Relaxed structures: PdS

The amount of Se in PdS was varied, by putting it in place of one S atom in cells of 72, 32 and 16 atoms. In each cell the atoms and the lattice relaxed.

PdS (P42/mmc), relaxed in SG4 (VASP):
{"group": "P4_2/mmc", "cell": {"a": 3.469, "c": 6.079}, "sites": [["Pd", "2c", 0, 0.5, 0], ["S", "2e", 0, 0, 0.25]]}

PdS (P42/mmc), relaxed in BLYP (Quantum ESPRESSO):
{"group": "P4_2/mmc", "cell": {"a": 3.626, "c": 6.27}, "sites": [["Pd", "2c", 0, 0.5, 0], ["S", "2e", 0, 0, 0.25]]}

PdS (P42/mmc), relaxed in LAK (VASP):
{"group": "P4_2/mmc", "cell": {"a": 3.579, "c": 6.24}, "sites": [["Pd", "2c", 0, 0.5, 0], ["S", "2e", 0, 0, 0.25]]}

PdS (P42/mmc), relaxed in HSE06 (our DFT code):
{"group": "P4_2/mmc", "cell": {"a": 3.516, "c": 6.084}, "sites": [["Pd", "2c", 0, 0.5, 0], ["S", "2e", 0, 0, 0.25]]}

PdS (P42/mmc), relaxed in ωB97X (VASP):
{"group": "P4_2/mmc", "cell": {"a": 3.542, "c": 6.084}, "sites": [["Pd", "2c", 0, 0.5, 0], ["S", "2e", 0, 0, 0.25]]}

Se substituting for S in PdS (P42/mmc), 2.78% Se, relaxed in r2SCAN (our DFT code):
{"group": "I-42m", "cell": {"a": 14.861, "c": 12.352}, "sites": [["Pd", "8i", 0.0831, 0.0831, 0.1248], ["Pd", "8i", 0.0858, 0.0858, 0.6293], ["Pd", "8i", 0.2489, 0.2489, 0.1264], ["Pd", "16j", 0.0831, 0.4168, 0.6252], ["Pd", "16j", 0.0832, 0.2499, 0.3757], ["Pd", "16j", 0.0841, 0.2511, 0.876], ["S", "2a", 0, 0, 0], ["S", "4e", 0, 0, 0.2492], ["S", "8f", 0, 0.334, 0], ["S", "8g", 0, 0.3337, 0.5], ["S", "8i", 0.1658, 0.1658, 0.251], ["S", "8i", 0.1667, 0.1667, 0.0005], ["S", "8i", 0.1676, 0.1676, 0.5016], ["S", "8i", 0.1689, 0.1689, 0.7529], ["S", "16j", 0.0001, 0.3331, 0.75], ["Se", "2b", 0, 0, 0.5]]}

Se substituting for S in PdS (P42/mmc), 2.78% Se, relaxed in PBEsol (our DFT code):
{"group": "I-42m", "cell": {"a": 14.774, "c": 12.186}, "sites": [["Pd", "8i", 0.0831, 0.0831, 0.1248], ["Pd", "8i", 0.0859, 0.0859, 0.6296], ["Pd", "8i", 0.2489, 0.2489, 0.1264], ["Pd", "16j", 0.0831, 0.4168, 0.6252], ["Pd", "16j", 0.0832, 0.2498, 0.3758], ["Pd", "16j", 0.0841, 0.2512, 0.876], ["S", "2a", 0, 0, 0], ["S", "4e", 0, 0, 0.2493], ["S", "8f", 0, 0.3341, 0], ["S", "8g", 0, 0.3337, 0.5], ["S", "8i", 0.1657, 0.1657, 0.2511], ["S", "8i", 0.1667, 0.1667, 0.0005], ["S", "8i", 0.1676, 0.1676, 0.5016], ["S", "8i", 0.169, 0.169, 0.753], ["S", "16j", 0, 0.3331, 0.75], ["Se", "2b", 0, 0, 0.5]]}

Se substituting for S in PdS (P42/mmc), 2.78% Se, relaxed in SG4 (VASP):
{"group": "I-42m", "cell": {"a": 14.745, "c": 12.173}, "sites": [["Pd", "8i", 0.0831, 0.0831, 0.1248], ["Pd", "8i", 0.086, 0.086, 0.6297], ["Pd", "8i", 0.2489, 0.2489, 0.1264], ["Pd", "16j", 0.083, 0.4168, 0.6253], ["Pd", "16j", 0.0832, 0.2498, 0.3758], ["Pd", "16j", 0.0841, 0.2512, 0.8761], ["S", "2a", 0, 0, 0], ["S", "4e", 0, 0, 0.2493], ["S", "8f", 0, 0.3342, 0], ["S", "8g", 0, 0.3337, 0.5], ["S", "8i", 0.1657, 0.1657, 0.2511], ["S", "8i", 0.1667, 0.1667, 0.0005], ["S", "8i", 0.1676, 0.1676, 0.5017], ["S", "8i", 0.1691, 0.1691, 0.7531], ["S", "16j", 0, 0.3331, 0.75], ["Se", "2b", 0, 0, 0.5]]}

Se substituting for S in PdS (P42/mmc), 2.78% Se, relaxed in HSE06 (our DFT code):
{"group": "I-42m", "cell": {"a": 14.936, "c": 12.199}, "sites": [["Pd", "8i", 0.0831, 0.0831, 0.1248], ["Pd", "8i", 0.0857, 0.0857, 0.6291], ["Pd", "8i", 0.2489, 0.2489, 0.1264], ["Pd", "16j", 0.0832, 0.2499, 0.3757], ["Pd", "16j", 0.0832, 0.4168, 0.6252], ["Pd", "16j", 0.084, 0.251, 0.876], ["S", "2a", 0, 0, 0], ["S", "4e", 0, 0, 0.2492], ["S", "8f", 0, 0.3339, 0], ["S", "8g", 0, 0.3337, 0.5], ["S", "8i", 0.1658, 0.1658, 0.251], ["S", "8i", 0.1667, 0.1667, 0.0005], ["S", "8i", 0.1676, 0.1676, 0.5016], ["S", "8i", 0.1689, 0.1689, 0.7528], ["S", "16j", 0.0001, 0.3331, 0.75], ["Se", "2b", 0, 0, 0.5]]}

Se substituting for S in PdS (P42/mmc), 2.78% Se, relaxed in ωB97X (VASP):
{"group": "I-42m", "cell": {"a": 14.97, "c": 12.291}, "sites": [["Pd", "8i", 0.0831, 0.0831, 0.1248], ["Pd", "8i", 0.0856, 0.0856, 0.6289], ["Pd", "8i", 0.249, 0.249, 0.1262], ["Pd", "16j", 0.0832, 0.2499, 0.3757], ["Pd", "16j", 0.0832, 0.4168, 0.1252], ["Pd", "16j", 0.084, 0.2509, 0.8759], ["S", "2a", 0, 0, 0], ["S", "4e", 0, 0, 0.2491], ["S", "8f", 0, 0.3339, 0], ["S", "8g", 0, 0.3337, 0.5], ["S", "8i", 0.1659, 0.1659, 0.2509], ["S", "8i", 0.1667, 0.1667, 0.0005], ["S", "8i", 0.1675, 0.1675, 0.5015], ["S", "8i", 0.1688, 0.1688, 0.7527], ["S", "16j", 0.0001, 0.3331, 0.7499], ["Se", "2b", 0, 0, 0.5]]}

Se substituting for S in PdS (P42/mmc), 6.25% Se, relaxed in r2SCAN (our DFT code):
{"group": "I-42m", "cell": {"a": 9.924, "c": 12.371}, "sites": [["Pd", "8i", 0.1241, 0.1241, 0.625], ["Pd", "8i", 0.1285, 0.1285, 0.1294], ["Pd", "16j", 0.1233, 0.3736, 0.876], ["S", "2b", 0, 0, 0.5], ["S", "4c", 0, 0.5, 0], ["S", "4d", 0, 0.5, 0.25], ["S", "4e", 0, 0, 0.2508], ["S", "8i", 0.2466, 0.2466, 0.7526], ["S", "8i", 0.2496, 0.2496, 0.5013], ["Se", "2a", 0, 0, 0]]}

Se substituting for S in PdS (P42/mmc), 6.25% Se, relaxed in PBEsol (our DFT code):
{"group": "I-42m", "cell": {"a": 9.864, "c": 12.21}, "sites": [["Pd", "8i", 0.1241, 0.1241, 0.6249], ["Pd", "8i", 0.1286, 0.1286, 0.1297], ["Pd", "16j", 0.123, 0.3733, 0.876], ["S", "2b", 0, 0, 0.5], ["S", "4c", 0, 0.5, 0], ["S", "4d", 0, 0.5, 0.25], ["S", "4e", 0, 0, 0.2507], ["S", "8i", 0.2463, 0.2463, 0.7528], ["S", "8i", 0.2497, 0.2497, 0.5013], ["Se", "2a", 0, 0, 0]]}

Se substituting for S in PdS (P42/mmc), 6.25% Se, relaxed in SG4 (VASP):
{"group": "I-42m", "cell": {"a": 9.845, "c": 12.197}, "sites": [["Pd", "8i", 0.124, 0.124, 0.625], ["Pd", "8i", 0.1288, 0.1288, 0.1298], ["Pd", "16j", 0.1229, 0.3732, 0.876], ["S", "2b", 0, 0, 0.5], ["S", "4c", 0, 0.5, 0], ["S", "4d", 0, 0.5, 0.25], ["S", "4e", 0, 0, 0.2506], ["S", "8i", 0.2461, 0.2461, 0.7528], ["S", "8i", 0.2497, 0.2497, 0.5013], ["Se", "2a", 0, 0, 0]]}

Se substituting for S in PdS (P42/mmc), 6.25% Se, relaxed in HSE06 (our DFT code):
{"group": "I-42m", "cell": {"a": 9.979, "c": 12.202}, "sites": [["Pd", "8i", 0.1241, 0.1241, 0.625], ["Pd", "8i", 0.1283, 0.1283, 0.1292], ["Pd", "16j", 0.1235, 0.3738, 0.876], ["S", "2b", 0, 0, 0.5], ["S", "4c", 0, 0.5, 0], ["S", "4d", 0, 0.5, 0.25], ["S", "4e", 0, 0, 0.2508], ["S", "8i", 0.2466, 0.2466, 0.7526], ["S", "8i", 0.2497, 0.2497, 0.5013], ["Se", "2a", 0, 0, 0]]}

Se substituting for S in PdS (P42/mmc), 6.25% Se, relaxed in ωB97X (VASP):
{"group": "I-42m", "cell": {"a": 10.045, "c": 12.284}, "sites": [["Pd", "8i", 0.1241, 0.1241, 0.6251], ["Pd", "8i", 0.1282, 0.1282, 0.1289], ["Pd", "16j", 0.1239, 0.374, 0.8759], ["S", "2b", 0, 0, 0.5], ["S", "4c", 0, 0.5, 0], ["S", "4d", 0, 0.5, 0.25], ["S", "4e", 0, 0, 0.2508], ["S", "8i", 0.2469, 0.2469, 0.7525], ["S", "8i", 0.2496, 0.2496, 0.5012], ["Se", "2a", 0, 0, 0]]}

Se substituting for S in PdS (P42/mmc), 12.5% Se, relaxed in r2SCAN (our DFT code):
{"group": "I-4m2", "cell": {"a": 7.042, "c": 12.414}, "sites": [["Pd", "8i", 0, 0.2503, 0.3759], ["Pd", "8i", 0, 0.2543, 0.8717], ["S", "2b", 0, 0, 0.5], ["S", "2c", 0, 0.5, 0.25], ["S", "2d", 0, 0.5, 0.75], ["S", "4e", 0, 0, 0.2517], ["S", "4f", 0, 0.5, 0.5013], ["Se", "2a", 0, 0, 0]]}

Se substituting for S in PdS (P42/mmc), 12.5% Se, relaxed in PBEsol (our DFT code):
{"group": "I-4m2", "cell": {"a": 6.999, "c": 12.257}, "sites": [["Pd", "8i", 0, 0.2503, 0.3759], ["Pd", "8i", 0, 0.2544, 0.8715], ["S", "2b", 0, 0, 0.5], ["S", "2c", 0, 0.5, 0.25], ["S", "2d", 0, 0.5, 0.75], ["S", "4e", 0, 0, 0.2517], ["S", "4f", 0, 0.5, 0.5013], ["Se", "2a", 0, 0, 0]]}

Se substituting for S in PdS (P42/mmc), 12.5% Se, relaxed in SG4 (VASP):
{"group": "I-4m2", "cell": {"a": 6.985, "c": 12.245}, "sites": [["Pd", "8i", 0, 0.2504, 0.3759], ["Pd", "8i", 0, 0.2545, 0.8714], ["S", "2b", 0, 0, 0.5], ["S", "2c", 0, 0.5, 0.25], ["S", "2d", 0, 0.5, 0.75], ["S", "4e", 0, 0, 0.2517], ["S", "4f", 0, 0.5, 0.5013], ["Se", "2a", 0, 0, 0]]}

Se substituting for S in PdS (P42/mmc), 12.5% Se, relaxed in BLYP (Quantum ESPRESSO):
{"group": "I-4m2", "cell": {"a": 7.304, "c": 12.617}, "sites": [["Pd", "8i", 0, 0.2502, 0.3758], ["Pd", "8i", 0, 0.2543, 0.8718], ["S", "2b", 0, 0, 0.5], ["S", "2c", 0, 0.5, 0.25], ["S", "2d", 0, 0.5, 0.75], ["S", "4e", 0, 0, 0.2515], ["S", "4f", 0, 0.5, 0.5011], ["Se", "2a", 0, 0, 0]]}

Se substituting for S in PdS (P42/mmc), 12.5% Se, relaxed in LAK (VASP):
{"group": "I-4m2", "cell": {"a": 7.203, "c": 12.571}, "sites": [["Pd", "8i", 0, 0.2501, 0.3758], ["Pd", "8i", 0, 0.2542, 0.872], ["S", "2b", 0, 0, 0.5], ["S", "2c", 0, 0.5, 0.25], ["S", "2d", 0, 0.5, 0.75], ["S", "4e", 0, 0, 0.2516], ["S", "4f", 0, 0.5, 0.5012], ["Se", "2a", 0, 0, 0]]}

Se substituting for S in PdS (P42/mmc), 12.5% Se, relaxed in HSE06 (our DFT code):
{"group": "I-4m2", "cell": {"a": 7.087, "c": 12.218}, "sites": [["Pd", "8i", 0, 0.2502, 0.3759], ["Pd", "8i", 0, 0.2542, 0.8718], ["S", "2b", 0, 0, 0.5], ["S", "2c", 0, 0.5, 0.25], ["S", "2d", 0, 0.5, 0.75], ["S", "4e", 0, 0, 0.2516], ["S", "4f", 0, 0.5, 0.5013], ["Se", "2a", 0, 0, 0]]}

Se substituting for S in PdS (P42/mmc), 12.5% Se, relaxed in ωB97X (VASP):
{"group": "I-4m2", "cell": {"a": 7.126, "c": 12.294}, "sites": [["Pd", "8i", 0, 0.2501, 0.3758], ["Pd", "8i", 0, 0.2541, 0.872], ["S", "2b", 0, 0, 0.5], ["S", "2c", 0, 0.5, 0.25], ["S", "2d", 0, 0.5, 0.75], ["S", "4e", 0, 0, 0.2516], ["S", "4f", 0, 0.5, 0.5013], ["Se", "2a", 0, 0, 0]]}
